Relaxed structures: In2TeSe

Sheets with different numbers of (001) layers were taken from layered In2TeSe, stacked as in the bulk. Indices refer to the conventional cell of the ordered crystal (Cm). Each sheet stands free in vacuum, and its atoms and in-plane lattice relaxed.

In2TeSe (Cm), relaxed in HSE06+D3 (VASP):
{"group": "Cm", "cell": {"a": 11.644, "b": 4.22, "c": 5.386, "beta": 108.47}, "sites": [["In", "2a", 0.1124, 0, 0.964], ["In", "2a", 0.3909, 0.5, 0.0634], ["Se", "2a", 0.3355, 0, 0.3138], ["Te", "2a", 0.1612, 0.5, 0.6588]]}

In2TeSe (Cm), relaxed in rVV10 (our DFT code) (doubtful: it relaxed to a cell whose proportions differ from the given one's by over 8%):
{"group": "Cm", "cell": {"a": 12.122, "b": 4.368, "c": 4.971, "beta": 109.36}, "sites": [["In", "2a", 0.1139, 0, 0.9762], ["In", "2a", 0.3893, 0.5, 0.0525], ["Se", "2a", 0.3421, 0, 0.3423], ["Te", "2a", 0.1547, 0.5, 0.629]]}

In2TeSe (Cm), relaxed in r2SCAN+D4 (our DFT code):
{"group": "Cm", "cell": {"a": 11.806, "b": 4.251, "c": 5.158, "beta": 108.99}, "sites": [["In", "2a", 0.1126, 0, 0.969], ["In", "2a", 0.3907, 0.5, 0.0597], ["Se", "2a", 0.3381, 0, 0.3246], ["Te", "2a", 0.1586, 0.5, 0.6467]]}

A sheet of In2TeSe (Cm), 1 layer, relaxed in HSE06+D3 (VASP):
4
Lattice="5.9677 -0.0741 0 -1.4185 3.9372 0 0 0 16.345" pbc="T T F"
Te 2.993 1.078 6.4
In 3.285 3.407 7.979
In 1.271 0.458 8.644
Se 1.549 2.782 9.935

A sheet of In2TeSe (Cm), 1 layer, relaxed in rVV10 (our DFT code):
4
Lattice="6.0539 -0.0766 0 -1.4399 3.9966 0 0 0 16.345" pbc="T T F"
Te 3.032 1.092 6.347
In 3.329 3.457 7.968
In 1.288 0.464 8.655
Se 1.579 2.826 9.99

A sheet of In2TeSe (Cm), 1 layer, relaxed in r2SCAN+D3(BJ) (our DFT code):
4
Lattice="5.9563 -0.0751 0 -1.4165 3.9318 0 0 0 16.345" pbc="T T F"
Te 2.986 1.076 6.386
In 3.277 3.402 7.978
In 1.269 0.457 8.646
Se 1.548 2.779 9.949

A sheet of In2TeSe (Cm), 1 layer, relaxed in r2SCAN+D4 (our DFT code):
4
Lattice="5.9638 -0.0749 0 -1.4181 3.9362 0 0 0 16.345" pbc="T T F"
Te 2.992 1.078 6.388
In 3.281 3.406 7.98
In 1.27 0.458 8.645
Se 1.549 2.781 9.947

A sheet of In2TeSe (Cm), 2 layers, relaxed in HSE06+D3 (VASP):
8
Lattice="6.0512 -0.0487 0 -1.4215 3.9456 0 0 0 21.034" pbc="T T F"
Te 2.978 1.073 6.021
In 3.277 3.409 7.599
In 1.202 0.433 8.208
Se 1.489 2.765 9.492
Te 4.581 1.651 11.538
In 0.258 0.093 13.101
In 2.811 1.013 13.716
Se 3.101 3.346 15.001

A sheet of In2TeSe (Cm), 2 layers, relaxed in rVV10 (our DFT code):
8
Lattice="6.2217 -0.0377 0 -1.4536 4.0347 0 0 0 21.034" pbc="T T F"
Te 3.115 1.122 6.209
In 3.413 3.509 7.825
In 1.262 0.455 8.404
Se 1.551 2.838 9.739
Te 4.698 1.692 11.298
In 0.237 0.086 12.901
In 2.854 1.028 13.488
Se 3.151 3.414 14.811

A sheet of In2TeSe (Cm), 2 layers, relaxed in r2SCAN+D3(BJ) (our DFT code):
8
Lattice="6.0938 -0.036 0 -1.4231 3.9501 0 0 0 21.034" pbc="T T F"
Te 3.021 1.088 6.175
In 3.321 3.428 7.762
In 1.215 0.438 8.344
Se 1.506 2.774 9.635
Te 4.613 1.662 11.396
In 0.256 0.092 12.964
In 2.82 1.016 13.553
Se 3.114 3.353 14.846

A sheet of In2TeSe (Cm), 2 layers, relaxed in r2SCAN+D4 (our DFT code):
8
Lattice="6.0955 -0.0379 0 -1.4248 3.9547 0 0 0 21.034" pbc="T T F"
Te 3.02 1.088 6.15
In 3.319 3.43 7.736
In 1.214 0.437 8.322
Se 1.505 2.776 9.611
Te 4.616 1.663 11.419
In 0.257 0.092 12.988
In 2.822 1.017 13.579
Se 3.114 3.356 14.871

A sheet of In2TeSe (Cm), 4 layers, relaxed in HSE06+D3 (VASP):
16
Lattice="6.1218 -0.0316 0 -1.4268 3.9602 0 0 0 30.4122" pbc="T T F"
Te 2.922 1.053 5.55
In 3.221 3.398 7.125
In 1.105 0.398 7.697
Se 1.392 2.739 8.979
Te 4.519 1.628 10.882
In 0.132 0.048 12.44
In 2.696 0.971 12.998
Se 2.988 3.314 14.275
Te -0.012 2.233 16.133
In 1.723 0.621 17.692
In 4.286 1.544 18.247
Se 4.578 3.886 19.526
Te 1.581 2.807 21.429
In 3.315 1.194 22.988
In -0.23 2.154 23.567
Se 1.489 0.536 24.848

A sheet of In2TeSe (Cm), 4 layers, relaxed in rVV10 (our DFT code):
16
Lattice="6.3245 -0.0213 0 -1.4668 4.0712 0 0 0 30.4122" pbc="T T F"
Te 3.19 1.149 6.143
In 3.478 3.553 7.754
In 1.276 0.46 8.277
Se 1.55 2.858 9.612
Te 4.765 1.717 11.063
In 0.19 0.068 12.675
In 2.828 1.019 13.136
Se 3.094 3.414 14.481
Te -0.01 2.296 15.93
In 1.737 0.626 17.543
In 4.375 1.576 18.001
Se 4.641 3.972 19.348
Te 1.532 2.852 20.81
In 3.294 1.187 22.408
In -0.378 2.164 22.938
Se 1.38 0.497 24.255

A sheet of In2TeSe (Cm), 4 layers, relaxed in r2SCAN+D3(BJ) (our DFT code):
16
Lattice="6.1866 -0.0147 0 -1.4309 3.9716 0 0 0 30.4122" pbc="T T F"
Te 3.015 1.086 6.02
In 3.314 3.438 7.604
In 1.155 0.416 8.136
Se 1.443 2.764 9.427
Te 4.607 1.66 11.047
In 0.156 0.056 12.617
In 2.734 0.985 13.108
Se 3.02 3.332 14.403
Te -0.001 2.243 16.006
In 1.735 0.625 17.574
In 4.313 1.554 18.066
Se 4.599 3.901 19.361
Te 1.575 2.811 20.987
In 3.318 1.196 22.551
In -0.273 2.145 23.092
Se 1.453 0.524 24.379

A sheet of In2TeSe (Cm), 4 layers, relaxed in r2SCAN+D4 (our DFT code):
16
Lattice="6.1776 -0.0182 0 -1.4311 3.9721 0 0 0 30.4122" pbc="T T F"
Te 2.983 1.075 5.882
In 3.282 3.426 7.465
In 1.13 0.407 8.007
Se 1.42 2.755 9.296
Te 4.582 1.651 10.987
In 0.144 0.052 12.555
In 2.721 0.98 13.067
Se 3.012 3.329 14.356
Te 0 2.244 16.049
In 1.74 0.627 17.616
In 4.317 1.555 18.129
Se 4.608 3.904 19.418
Te 1.592 2.817 21.117
In 3.336 1.202 22.681
In -0.249 2.154 23.232
Se 1.478 0.532 24.519
